Relaxed structures: CsKNa2Te2

In CsKNa2Te2, one Te atom in 8 (site 2 of 2) was replaced by As or Br. All runs used one cell of 24 atoms, in which the atoms and the lattice relaxed.

As substituting for Te (site 2 of 2) in CsKNa2Te2 (P4mm), 1 in 8, spin-polarized, relaxed in r2SCAN (VASP):
{"group": "I4mm", "cell": {"a": 10.327, "c": 16.957}, "sites": [["As", "2a", 0, 0, 0.3189], ["Cs", "8c", 0.2463, 0.2463, 0.2494], ["K", "2a", 0, 0, 0.0968], ["K", "2a", 0, 0, 0.596], ["K", "4b", 0, 0.5, 0.0921], ["Na", "8d", 0, 0.2439, 0.4234], ["Na", "8d", 0, 0.2495, 0.9232], ["Te", "2a", 0, 0, 0.8172], ["Te", "4b", 0, 0.5, 0.3198], ["Te", "8c", 0.25, 0.25, 0.5285]]}

As substituting for Te (site 2 of 2) in CsKNa2Te2 (P4mm), 1 in 8, spin-polarized, relaxed in PBEsol (VASP):
{"group": "I4mm", "cell": {"a": 10.178, "c": 16.897}, "sites": [["As", "2a", 0, 0, 0.3161], ["Cs", "8c", 0.2463, 0.2463, 0.2488], ["K", "2a", 0, 0, 0.0984], ["K", "2a", 0, 0, 0.5966], ["K", "4b", 0, 0.5, 0.0932], ["Na", "8d", 0, 0.2435, 0.4231], ["Na", "8d", 0, 0.2492, 0.9233], ["Te", "2a", 0, 0, 0.8144], ["Te", "4b", 0, 0.5, 0.3174], ["Te", "8c", 0.2499, 0.2499, 0.0307]]}

Br substituting for Te (site 2 of 2) in CsKNa2Te2 (P4mm), 1 in 8, relaxed in r2SCAN (VASP):
{"group": "I4mm", "cell": {"a": 10.356, "c": 17.482}, "sites": [["Br", "2a", 0, 0, 0.347], ["Cs", "8c", 0.2475, 0.2475, 0.246], ["K", "2a", 0, 0, 0.0728], ["K", "2a", 0, 0, 0.5938], ["K", "4b", 0, 0.5, 0.0938], ["Na", "8d", 0, 0.2503, 0.9217], ["Na", "8d", 0, 0.2567, 0.4285], ["Te", "2a", 0, 0, 0.8186], ["Te", "4b", 0, 0.5, 0.3189], ["Te", "8c", 0.2498, 0.2498, 0.5269]]}

Br substituting for Te (site 2 of 2) in CsKNa2Te2 (P4mm), 1 in 8, relaxed in PBEsol (VASP):
{"group": "I4mm", "cell": {"a": 10.245, "c": 17.278}, "sites": [["Br", "2a", 0, 0, 0.835], ["Cs", "8c", 0.249, 0.249, 0.7465], ["K", "2a", 0, 0, 0.0964], ["K", "2a", 0, 0, 0.5774], ["K", "4b", 0, 0.5, 0.0952], ["Na", "8d", 0, 0.2505, 0.4218], ["Na", "8d", 0, 0.2557, 0.9283], ["Te", "2a", 0, 0, 0.3155], ["Te", "4b", 0, 0.5, 0.3159], ["Te", "8c", 0.2497, 0.2497, 0.5294]]}
